Relaxed structures: Sr2CaNbO6

In Sr2CaNbO6, every Ca atom was replaced by Mg or Ba. Each began in the structure of Sr2CaNbO6, and the atoms and the lattice relaxed within its symmetry.

Sr2CaNbO6 (C2/m), unstable to distortion according to a learned potential, relaxed in PBEsol (Quantum ESPRESSO):
{"group": "C2/m", "cell": {"a": 10.036, "b": 5.823, "c": 5.872, "beta": 124.51}, "sites": [["Ca", "2a", 0, 0, 0], ["Nb", "2d", 0, 0.5, 0.5], ["O", "4i", 0.228, 0.5, 0.8281], ["O", "8j", 0.0574, 0.263, 0.3275], ["Sr", "4i", 0.2467, 0, 0.729]]}

Sr2MgNbO6 (C2/m), relaxed in PBEsol (Quantum ESPRESSO):
{"group": "C2/m", "cell": {"a": 9.76, "b": 5.622, "c": 5.656, "beta": 125.37}, "sites": [["Mg", "2a", 0, 0, 0], ["Nb", "2d", 0, 0.5, 0.5], ["O", "4i", 0.2452, 0.5, 0.6931], ["O", "8j", 0.0269, 0.2538, 0.7723], ["Sr", "4i", 0.2495, 0.5, 0.2467]]}

Sr2BaNbO6 (C2/m), unstable to distortion according to a learned potential, relaxed in PBEsol (Quantum ESPRESSO):
{"group": "C2/m", "cell": {"a": 10.318, "b": 6.034, "c": 6.088, "beta": 121.44}, "sites": [["Ba", "2a", 0, 0, 0], ["Nb", "2d", 0, 0.5, 0.5], ["O", "4i", 0.1983, 0.5, 0.8399], ["O", "8j", 0.0828, 0.2709, 0.3723], ["Sr", "4i", 0.2433, 0, 0.7077]]}

Sr2BaNbO6 (C2/m), held on the lattice of Sr2CaNbO6, relaxed in r2SCAN (VASP):
{"group": "C2/m", "cell": {"a": 10.118, "b": 5.868, "c": 5.919, "beta": 124.66}, "sites": [["Ba", "2a", 0, 0, 0], ["Nb", "2d", 0, 0.5, 0.5], ["O", "4i", 0.2134, 0.5, 0.847], ["O", "8j", 0.0772, 0.2696, 0.3631], ["Sr", "4i", 0.2492, 0, 0.7247]]}

Sr2BaNbO6 (C2/m), held on the lattice of Sr2CaNbO6, relaxed in PBEsol (Quantum ESPRESSO):
{"group": "C2/m", "cell": {"a": 10.035, "b": 5.823, "c": 5.872, "beta": 124.51}, "sites": [["Ba", "2a", 0, 0, 0], ["Nb", "2d", 0, 0.5, 0.5], ["O", "4i", 0.2131, 0.5, 0.8505], ["O", "8j", 0.08, 0.2691, 0.3661], ["Sr", "4i", 0.2495, 0, 0.7235]]}
